Relaxed structures: SbVO4

One point defect at a time was put into SbVO4: O vacancy (next to 2 Sb and 1 V); V vacancy; Sb vacancy. The perfect cell has 24 atoms. Its lattice was held, and the atoms relaxed.

SbVO4 (I41md), spin-polarized, relaxed in r2SCAN:
{"group": "I4_1md", "cell": {"a": 6.517, "c": 6.215}, "sites": [["O", "8b", 0, 0.3017, 0.0032], ["O", "8b", 0, 0.3077, 0.5125], ["Sb", "4a", 0, 0, 0.5133], ["V", "4a", 0, 0, 0.9996]]}

SbVO4 (I41md), spin-polarized, relaxed in PBEsol:
{"group": "I4_1md", "cell": {"a": 6.522, "c": 6.213}, "sites": [["O", "8b", 0, 0.3019, 0.011], ["O", "8b", 0, 0.3086, 0.5059], ["Sb", "4a", 0, 0, 0.5117], ["V", "4a", 0, 0, 0.9989]]}

SbVO4 (I41md), spin-polarized, relaxed in r2SCAN+D3(BJ):
{"group": "I4_1md", "cell": {"a": 6.497, "c": 6.202}, "sites": [["O", "8b", 0, 0.3015, 0.0034], ["O", "8b", 0, 0.3076, 0.5123], ["Sb", "4a", 0, 0, 0.5133], ["V", "4a", 0, 0, 0.9997]]}

A neutral O vacancy (next to 2 Sb and 1 V) in SbVO4 (I41md), 24-atom cell, spin-polarized, relaxed in r2SCAN:
23
Lattice="0 0 -6.2149 0 6.5172 0 6.5172 0 0" pbc="T T T"
V 0 3.155 -6.193
O 0 5.274 -6.145
O 1.317 3.238 -4.828
O 5.2 3.238 -4.828
O 2.045 6.505 -4.765
O 4.472 6.505 -4.765
V 3.259 3.285 -4.698
Sb 0 0.071 -4.572
V 3.259 0.022 -3.168
O 3.259 4.534 -3.183
O 3.259 1.99 -3.14
Sb 0 3.139 -3.143
O 0 5.137 -3.118
O 1.946 0.02 -1.619
O 4.571 0.02 -1.619
Sb 3.259 3.29 -1.625
O 1.285 3.35 -1.502
O 5.232 3.35 -1.502
V 0 6.358 -1.433
O 0 1.365 -0.186
Sb 3.259 0.022 -0.111
O 3.259 2.017 -0.082
O 3.259 4.558 -0.098

A neutral O vacancy (next to 2 Sb and 1 V) in SbVO4 (I41md), 24-atom cell, spin-polarized, relaxed in PBEsol:
23
Lattice="0 0 -6.2128 0 6.5223 0 6.5223 0 0" pbc="T T T"
V 0 3.217 -6.175
O 0 5.296 -6.147
O 1.344 3.228 -4.896
O 5.178 3.228 -4.896
V 3.261 3.257 -4.695
O 2.058 6.488 -4.716
O 4.465 6.488 -4.716
Sb 0 0.166 -4.551
O 3.261 1.973 -3.177
O 3.261 4.529 -3.206
V 3.261 6.501 -3.162
Sb 0 3.189 -3.112
O 0 5.223 -3.067
O 1.944 6.507 -1.652
O 4.578 6.507 -1.652
Sb 3.261 3.273 -1.623
O 1.286 3.38 -1.48
O 5.236 3.38 -1.48
V 0 6.383 -1.4
O 0 1.344 -0.27
O 3.261 1.99 -0.077
O 3.261 4.525 -0.056
Sb 3.261 6.516 -0.096

A neutral O vacancy (next to 2 Sb and 1 V) in SbVO4 (I41md), 24-atom cell, spin-polarized, relaxed in r2SCAN+D3(BJ):
23
Lattice="0 0 -6.2017 0 6.4975 0 6.4975 0 0" pbc="T T T"
V 0 3.15 -6.181
O 0 5.255 -6.132
O 1.314 3.227 -4.812
O 5.184 3.227 -4.812
O 2.038 6.484 -4.756
O 4.46 6.484 -4.756
V 3.249 3.277 -4.687
Sb 0 0.072 -4.56
V 3.249 0.022 -3.163
O 3.249 4.523 -3.175
O 3.249 1.984 -3.133
Sb 0 3.118 -3.138
O 0 5.117 -3.113
O 1.939 0.022 -1.618
O 4.558 0.022 -1.618
Sb 3.249 3.281 -1.621
O 1.282 3.341 -1.498
O 5.216 3.341 -1.498
V 0 6.341 -1.434
O 0 1.359 -0.188
Sb 3.249 0.024 -0.111
O 3.249 2.012 -0.079
O 3.249 4.546 -0.097

A neutral V vacancy in SbVO4 (I41md), 24-atom cell, spin-polarized, relaxed in r2SCAN:
23
Lattice="0 0 -6.2149 0 6.5172 0 6.5172 0 0" pbc="T T T"
O 0 1.486 -6.059
O 0 5.031 -6.059
Sb 0 0 -4.709
O 2.014 0 -4.729
O 4.503 0 -4.729
O 1.408 3.259 -4.72
V 3.259 3.259 -4.674
O 5.109 3.259 -4.72
O 0 1.337 -3.272
O 0 5.18 -3.272
O 3.259 1.983 -3.158
Sb 0 3.259 -3.239
O 3.259 4.535 -3.158
V 3.259 0 -2.965
O 2.047 0 -1.651
O 4.47 0 -1.651
O 1.26 3.259 -1.636
Sb 3.259 3.259 -1.629
O 5.258 3.259 -1.636
Sb 3.259 0 -0.065
O 3.259 2.027 -0.058
V 0 3.259 -0.075
O 3.259 4.49 -0.058

A neutral V vacancy in SbVO4 (I41md), 24-atom cell, spin-polarized, relaxed in PBEsol:
23
Lattice="0 0 -6.2128 0 6.5223 0 6.5223 0 0" pbc="T T T"
O 0 1.485 -6.057
O 0 5.037 -6.057
O 1.4 3.261 -4.755
O 5.122 3.261 -4.755
Sb 0 0 -4.692
O 2.023 0 -4.691
O 4.5 0 -4.691
V 3.261 3.261 -4.666
O 0 1.328 -3.237
O 3.261 1.983 -3.179
Sb 0 3.261 -3.249
O 3.261 4.54 -3.179
O 0 5.194 -3.237
V 3.261 0 -2.971
O 2.049 0 -1.708
O 4.473 0 -1.708
O 1.248 3.261 -1.614
Sb 3.261 3.261 -1.628
O 5.274 3.261 -1.614
Sb 3.261 0 -0.057
V 0 3.261 -0.064
O 3.261 2.029 -0.045
O 3.261 4.493 -0.045

A neutral V vacancy in SbVO4 (I41md), 24-atom cell, spin-polarized, relaxed in r2SCAN+D3(BJ):
23
Lattice="0 0 -6.2017 0 6.4975 0 6.4975 0 0" pbc="T T T"
O 0 1.478 -6.05
O 0 5.02 -6.05
Sb 0 0 -4.698
O 2.009 0 -4.717
O 4.489 0 -4.717
O 1.402 3.249 -4.712
V 3.249 3.249 -4.665
O 5.096 3.249 -4.712
O 0 1.332 -3.259
O 0 5.166 -3.259
O 3.249 1.976 -3.154
Sb 0 3.249 -3.231
O 3.249 4.522 -3.154
V 3.249 0 -2.961
O 2.036 0 -1.647
O 4.462 0 -1.647
O 1.257 3.249 -1.631
Sb 3.249 3.249 -1.625
O 5.241 3.249 -1.631
Sb 3.249 0 -0.067
O 3.249 2.021 -0.057
V 0 3.249 -0.076
O 3.249 4.477 -0.057

A neutral Sb vacancy in SbVO4 (I41md), 24-atom cell, spin-polarized, relaxed in r2SCAN:
23
Lattice="0 0 -6.2149 0 6.5172 0 6.5172 0 0" pbc="T T T"
V 6.509 3.444 -6.202
O 1.296 3.236 -4.673
O 5.204 3.236 -4.673
V 3.25 3.236 -4.643
O 2.057 6.499 -4.638
O 4.444 6.499 -4.638
V 3.25 6.492 -3.357
O 3.25 4.512 -3.151
O 3.25 1.963 -3.143
Sb 6.509 3.36 -3.13
O 6.509 1.36 -3.003
O 6.509 5.239 -2.915
V 6.509 0.223 -1.719
O 1.293 3.23 -1.562
Sb 3.25 3.245 -1.599
O 5.208 3.23 -1.562
O 1.982 6.487 -1.627
O 4.519 6.487 -1.627
O 6.509 1.217 -0.4
O 6.509 5.04 -0.147
Sb 3.25 6.505 -0.095
O 3.25 2.001 -0.021
O 3.25 4.487 -0.02

A neutral Sb vacancy in SbVO4 (I41md), 24-atom cell, spin-polarized, relaxed in PBEsol:
23
Lattice="0 0 -6.2128 0 6.5223 0 6.5223 0 0" pbc="T T T"
O 3.253 2.018 -6.201
V 6.514 3.45 -6.206
O 3.253 4.482 -6.199
O 1.295 3.239 -4.712
O 5.211 3.239 -4.712
V 3.253 3.243 -4.637
O 2.048 6.506 -4.586
O 4.458 6.506 -4.586
V 3.253 6.502 -3.337
O 3.253 1.98 -3.165
O 3.253 4.505 -3.174
Sb 6.514 3.357 -3.139
O 6.514 1.346 -3.021
O 6.514 5.246 -2.923
V 6.514 0.216 -1.729
O 1.983 6.489 -1.655
O 4.523 6.489 -1.655
Sb 3.253 3.251 -1.59
O 1.278 3.226 -1.535
O 5.228 3.226 -1.535
O 6.514 1.218 -0.412
O 6.514 5.049 -0.163
Sb 3.253 6.514 -0.084

A neutral Sb vacancy in SbVO4 (I41md), 24-atom cell, spin-polarized, relaxed in r2SCAN+D3(BJ):
23
Lattice="0 0 -6.2017 0 6.4975 0 6.4975 0 0" pbc="T T T"
V 6.489 3.434 -6.19
O 1.293 3.225 -4.666
O 5.188 3.225 -4.666
V 3.24 3.225 -4.633
O 2.045 6.479 -4.627
O 4.436 6.479 -4.627
V 3.24 6.472 -3.349
O 3.24 1.952 -3.134
Sb 6.489 3.349 -3.126
O 3.24 4.501 -3.143
O 6.489 1.353 -3
O 6.489 5.226 -2.914
V 6.489 0.22 -1.712
O 1.288 3.221 -1.559
Sb 3.24 3.235 -1.595
O 5.193 3.221 -1.559
O 1.975 6.466 -1.624
O 4.506 6.466 -1.624
O 6.489 1.218 -0.394
O 6.489 5.032 -0.148
Sb 3.24 6.485 -0.092
O 3.24 1.993 -0.021
O 3.24 4.474 -0.018
